Relaxed structures: MgNi2

In MgNi2, one Ni atom in 16 was replaced by Mn, Co or Ag. All runs used one cell of 24 atoms, in which the atoms and the lattice relaxed.

MgNi2 (Fd-3m), relaxed in PBEsol (our DFT code):
{"group": "Fd-3m", "origin": 2, "cell": {"a": 6.729}, "sites": [["Mg", "8b", 0.125, 0.125, 0.625], ["Ni", "16c", 0, 0, 0]]}

MgNi2 (Fd-3m), relaxed in HSEsol (our DFT code):
{"group": "Fd-3m", "origin": 2, "cell": {"a": 6.688}, "sites": [["Mg", "8b", 0.125, 0.125, 0.625], ["Ni", "16c", 0, 0, 0]]}

MgNi2 (Fd-3m), relaxed in HSE06 (our DFT code):
{"group": "Fd-3m", "origin": 2, "cell": {"a": 6.755}, "sites": [["Mg", "8b", 0.125, 0.125, 0.625], ["Ni", "16c", 0, 0, 0]]}

MgNi2 (Fd-3m), relaxed in LDA (CP2K):
{"group": "Fd-3m", "origin": 2, "cell": {"a": 6.663}, "sites": [["Mg", "8b", 0.125, 0.125, 0.625], ["Ni", "16c", 0, 0, 0]]}

Mn substituting for Ni in MgNi2 (Fd-3m), 1 in 16, spin-polarized, relaxed in PBEsol (our DFT code):
{"group": "R-3m", "cell": {"a": 9.58, "c": 11.605}, "sites": [["Mg", "6c", 0, 0, 0.3749], ["Mg", "18h", 0.0051, 0.5026, 0.3753], ["Mn", "3a", 0, 0, 0], ["Ni", "9e", 0, 0.5, 0], ["Ni", "18g", 0, 0.2497, 0.5], ["Ni", "18h", 0.0845, 0.1689, 0.1635]]}

Mn substituting for Ni in MgNi2 (Fd-3m), 1 in 16, spin-polarized, relaxed in r2SCAN (VASP) (doubtful):
{"group": "R-3m", "cell": {"a": 9.61, "c": 11.675}, "sites": [["Mg", "6c", 0, 0, 0.3759], ["Mg", "18h", 0.0061, 0.503, 0.3752], ["Mn", "3a", 0, 0, 0], ["Ni", "9e", 0, 0.5, 0], ["Ni", "18g", 0, 0.25, 0.5], ["Ni", "18h", 0.0846, 0.1691, 0.1661]]}

Mn substituting for Ni in MgNi2 (Fd-3m), 1 in 16, spin-polarized, relaxed in HSEsol (our DFT code) (doubtful):
{"group": "R-3m", "cell": {"a": 9.737, "c": 11.641}, "sites": [["Mg", "6c", 0, 0, 0.3739], ["Mg", "18h", 0.0047, 0.5023, 0.3746], ["Mn", "3a", 0, 0, 0], ["Ni", "9e", 0, 0.5, 0], ["Ni", "18g", 0, 0.2497, 0.5], ["Ni", "18h", 0.083, 0.166, 0.1674]]}

Co substituting for Ni in MgNi2 (Fd-3m), 1 in 16, spin-polarized, relaxed in PBEsol (our DFT code):
{"group": "R-3m", "cell": {"a": 9.527, "c": 11.623}, "sites": [["Co", "3a", 0, 0, 0], ["Mg", "6c", 0, 0, 0.3745], ["Mg", "18h", 0.0011, 0.5006, 0.3751], ["Ni", "9e", 0, 0.5, 0], ["Ni", "18g", 0, 0.2498, 0.5], ["Ni", "18h", 0.0837, 0.1673, 0.1643]]}

Co substituting for Ni in MgNi2 (Fd-3m), 1 in 16, spin-polarized, relaxed in r2SCAN (VASP) (doubtful):
{"group": "R-3m", "cell": {"a": 9.575, "c": 11.637}, "sites": [["Co", "3a", 0, 0, 0], ["Mg", "6c", 0, 0, 0.3746], ["Mg", "18h", 0.0025, 0.5012, 0.375], ["Ni", "9e", 0, 0.5, 0], ["Ni", "18g", 0, 0.25, 0.5], ["Ni", "18h", 0.084, 0.1679, 0.1646]]}

Co substituting for Ni in MgNi2 (Fd-3m), 1 in 16, spin-polarized, relaxed in HSEsol (our DFT code) (doubtful):
{"group": "R-3m", "cell": {"a": 9.733, "c": 11.45}, "sites": [["Co", "3a", 0, 0, 0], ["Mg", "6c", 0, 0, 0.3727], ["Mg", "18h", 0.0002, 0.5001, 0.6265], ["Ni", "9e", 0, 0.5, 0], ["Ni", "18g", 0, 0.2494, 0.5], ["Ni", "18h", 0.0831, 0.1662, 0.1672]]}

Co substituting for Ni in MgNi2 (Fd-3m), 1 in 16, spin-polarized, relaxed in HSE06 (our DFT code) (doubtful):
{"group": "R-3m", "cell": {"a": 9.86, "c": 11.606}, "sites": [["Co", "3a", 0, 0, 0], ["Mg", "6c", 0, 0, 0.3719], ["Mg", "18h", 0.0009, 0.5005, 0.6269], ["Ni", "9e", 0, 0.5, 0], ["Ni", "18g", 0, 0.2496, 0.5], ["Ni", "18h", 0.0831, 0.1661, 0.1678]]}

Ag substituting for Ni in MgNi2 (Fd-3m), 1 in 16, relaxed in PBEsol (our DFT code):
{"group": "R-3m", "cell": {"a": 9.556, "c": 11.886}, "sites": [["Ag", "3a", 0, 0, 0], ["Mg", "6c", 0, 0, 0.3782], ["Mg", "18h", 0.0051, 0.5026, 0.3754], ["Ni", "9e", 0, 0.5, 0], ["Ni", "18g", 0, 0.2503, 0.5], ["Ni", "18h", 0.0839, 0.1678, 0.1749]]}

Ag substituting for Ni in MgNi2 (Fd-3m), 1 in 16, relaxed in r2SCAN (VASP):
{"group": "R-3m", "cell": {"a": 9.574, "c": 11.913}, "sites": [["Ag", "3a", 0, 0, 0], ["Mg", "6c", 0, 0, 0.3783], ["Mg", "18h", 0.0055, 0.5027, 0.3754], ["Ni", "9e", 0, 0.5, 0], ["Ni", "18g", 0, 0.2503, 0.5], ["Ni", "18h", 0.084, 0.1679, 0.1752]]}

Ag substituting for Ni in MgNi2 (Fd-3m), 1 in 16, relaxed in HSEsol (our DFT code):
{"group": "R-3m", "cell": {"a": 9.509, "c": 11.809}, "sites": [["Ag", "3a", 0, 0, 0], ["Mg", "6c", 0, 0, 0.3784], ["Mg", "18h", 0.0064, 0.5032, 0.3755], ["Ni", "9e", 0, 0.5, 0], ["Ni", "18g", 0, 0.2502, 0.5], ["Ni", "18h", 0.0839, 0.1679, 0.175]]}

Ag substituting for Ni in MgNi2 (Fd-3m), 1 in 16, relaxed in HSE06 (our DFT code):
{"group": "R-3m", "cell": {"a": 9.605, "c": 11.928}, "sites": [["Ag", "3a", 0, 0, 0], ["Mg", "6c", 0, 0, 0.3784], ["Mg", "18h", 0.0067, 0.5033, 0.3756], ["Ni", "9e", 0, 0.5, 0], ["Ni", "18g", 0, 0.2502, 0.5], ["Ni", "18h", 0.0839, 0.1678, 0.1751]]}

Ag substituting for Ni in MgNi2 (Fd-3m), 1 in 16, relaxed in LDA (CP2K):
{"group": "R-3m", "cell": {"a": 9.457, "c": 11.787}, "sites": [["Ag", "3a", 0, 0, 0], ["Mg", "6c", 0, 0, 0.3785], ["Mg", "18h", 0.0043, 0.5022, 0.3761], ["Ni", "9e", 0, 0.5, 0], ["Ni", "18g", 0, 0.2501, 0.5], ["Ni", "18h", 0.0839, 0.1678, 0.1752]]}
